Relaxed structures: Ga2Al2Sb3As

The Al and Ga atoms of Ga2Al2Sb3As were arranged in different patterns on the sites that they share. All patterns used one cell of 16 atoms with 8 of these sites, and the atoms and the lattice relaxed.

Ga2Al2Sb3As (Pm), relaxed in PBE (VASP):
{"group": "Pm", "cell": {"a": 7.46, "b": 8.641, "c": 7.464, "beta": 109.31}, "sites": [["Al", "1a", 0.0186, 0, 0.5076], ["Al", "1b", 0.519, 0.5, 0.0086], ["Al", "2c", 0.9944, 0.2636, 0.0051], ["As", "1a", 0.3753, 0, 0.6249], ["As", "1b", 0.8753, 0.5, 0.1257], ["Ga", "1a", 0.4912, 0, 0.9837], ["Ga", "1b", 0.9914, 0.5, 0.4847], ["Ga", "2c", 0.4957, 0.2378, 0.5035], ["Sb", "1a", 0.8743, 0, 0.1241], ["Sb", "1b", 0.3745, 0.5, 0.6247], ["Sb", "2c", 0.3744, 0.2503, 0.1244], ["Sb", "2c", 0.8752, 0.2496, 0.6254]]}
